Crystal record: SrMgSi (P-6m2)

SrMgSi was modelled from SrAlSi (P-6m2) by replacing Al by Mg.

The geometry is from PBEsol (420 eV cutoff) under symmetry constraints. Values from the machine-learned potential PET-MAD-S 1.6 follow a separate relaxation.

Computing times, on virtual CPUs of a shared Intel Xeon (Granite Rapids) server
Method | k-points | One run
PBEsol | 10×10×8 | 7 s on 1 CPU
r2SCAN | 10×10×8 | 69 s on 1 CPU
PET-MAD-S 1.6 | n/a | under 1 s on 1 CPU
One run is the wall time to compute the 3-atom cell from scratch, at fixed geometry with those k-points, plus any analysis of its bands, orbitals and charges, which differs between methods.

The plasma energy is the unscreened one, from the bands' slopes on the Fermi surface, which was sampled on a fine grid of its own, and not on the k-mesh. It is not the plasmon's energy, which is shifted by transitions between bands. Among metals that have been measured, Drude fits to optical data mostly come within 10% of such values for simple and noble metals. They are up to about 40% lower for transition metals and their compounds, and lower still for strongly correlated ones. The mean over directions is a root mean square. The product ρλ of resistivity and mean free path follows from the Fermi surface alone, which was sampled on a fine grid of its own, and not on the k-mesh. It assumes one mean free path λ for all electrons, and gives neither ρ nor λ by itself. The smaller it is, the less resistivity a thin film's or wire's surfaces add. As a guide to real films it is rough: among metals that have been measured, fits to resistivity against thickness match it for some, and are larger for most, at times tenfold. The mean over directions is a harmonic one, and can be far from the value in any one direction: here the values in the basal plane and along c differ by a factor of up to 2.4.

The crystal is hexagonal (P-6m2). Its primitive cell in POSCAR format:
SrMgSi
1.0
4.5399 0 0
-2.27 3.9317 0
0 0 4.5265
Mg Si Sr
1 1 1
Direct
0.6667 0.3333 0.5
0.3333 0.6667 0.5
0 0 0

Property | PBEsol | PET-MAD-S 1.6
Formation energy (eV/atom) | −0.265 | −0.336
Volume per atom (Å³) | 26.93 | 27.94
Drude plasma energy (mean over directions), in eV | 2.09 | n/a
Resistivity times mean free path, ρλ (mean over directions), in 10⁻¹⁶ Ω m² | 33.0 | n/a

It has no band gap in PBEsol.

At 0 K, PBEsol finds an imaginary vibration in a supercell of 81 atoms, which may only come from too few k-points, though r2SCAN in a DFT program finds no imaginary vibration at the zone centre.